Relaxed structures: Mo2Co2NiSi4

Films of Mo2Co2NiSi4 with (11-20) faces were cut to different thicknesses. Each has the bulk's composition, and bare surfaces. The in-plane lattice was held at the bulk's, and all atoms relaxed.

The (11-20) surface of Mo2Co2NiSi4 (P3m1), 3.7 Å film, relaxed in PBEsol (VASP):
18
Lattice="9.9587 0 0 0 6.4885 0 0 0 14.8731" pbc="T T F"
Ni 7.295 1.436 6.22
Co 9.805 3.022 6.418
Si 9.405 0.78 6.459
Si 0.672 5.183 6.535
Co 2.987 5.231 6.457
Mo 4.136 1.143 6.639
Si 2.19 3.082 6.626
Si 7.566 3.693 6.574
Mo 5.738 5.628 6.999
Mo 5.738 2.384 7.874
Mo 4.136 4.387 8.234
Si 2.19 6.326 8.247
Si 7.566 0.449 8.299
Si 0.672 1.939 8.338
Co 2.987 1.987 8.416
Si 9.405 4.024 8.414
Co 9.805 6.266 8.455
Ni 7.295 4.68 8.654

The (11-20) surface of Mo2Co2NiSi4 (P3m1), 5.6 Å film, relaxed in PBEsol (VASP):
27
Lattice="9.9587 0 0 0 6.4885 0 0 0 16.7462" pbc="T T F"
Si 7.61 4.178 6.331
Si 9.501 1.01 6.411
Si 0.897 5.304 6.418
Mo 3.854 0.883 6.481
Si 2.098 3.018 6.533
Co 9.688 3.294 6.516
Co 3.227 5.015 6.524
Ni 7.419 1.837 6.695
Mo 5.762 5.775 7.138
Co 0.327 0.038 8.373
Si 7.901 0.334 8.373
Co 2.638 1.632 8.373
Mo 5.384 1.604 8.373
Si 0.48 2.289 8.373
Ni 6.767 3.607 8.373
Mo 4.098 3.791 8.373
Si 9.198 4.505 8.373
Si 2.516 5.919 8.373
Mo 5.762 5.775 9.608
Ni 7.419 1.837 10.051
Si 2.098 3.018 10.213
Co 9.688 3.294 10.23
Co 3.227 5.015 10.222
Mo 3.854 0.883 10.265
Si 9.501 1.01 10.335
Si 0.897 5.304 10.328
Si 7.61 4.178 10.415

The (11-20) surface of Mo2Co2NiSi4 (P3m1), 7.5 Å film, relaxed in PBEsol (VASP):
36
Lattice="9.9587 0 0 0 6.4885 0 0 0 18.6193" pbc="T T F"
Ni 7.228 1.317 6.37
Si 7.429 3.615 6.437
Si 9.415 0.844 6.46
Mo 4.174 1.144 6.544
Co 9.787 3.098 6.46
Si 0.762 5.264 6.508
Co 3.131 5.338 6.522
Si 2.215 3.223 6.552
Mo 5.706 5.779 6.827
Mo 5.746 2.109 8.226
Si 7.691 0.072 8.299
Si 0.758 2.07 8.305
Si 9.172 4.222 8.332
Si 2.328 6.408 8.328
Co 3.068 2.112 8.365
Mo 4.101 4.268 8.383
Ni 6.888 4.385 8.48
Co 0.031 6.371 8.46
Ni 6.888 1.141 10.139
Mo 4.101 1.024 10.236
Co 0.031 3.127 10.159
Si 9.172 0.978 10.288
Si 2.328 3.164 10.292
Si 7.691 3.317 10.32
Si 0.758 5.314 10.315
Co 3.068 5.356 10.254
Mo 5.746 5.353 10.393
Mo 5.706 2.535 11.792
Si 0.762 2.02 12.112
Co 3.131 2.094 12.097
Mo 4.174 4.389 12.075
Si 2.215 6.467 12.067
Si 7.429 0.371 12.182
Si 9.415 4.088 12.16
Ni 7.228 4.562 12.25
Co 9.787 6.342 12.159
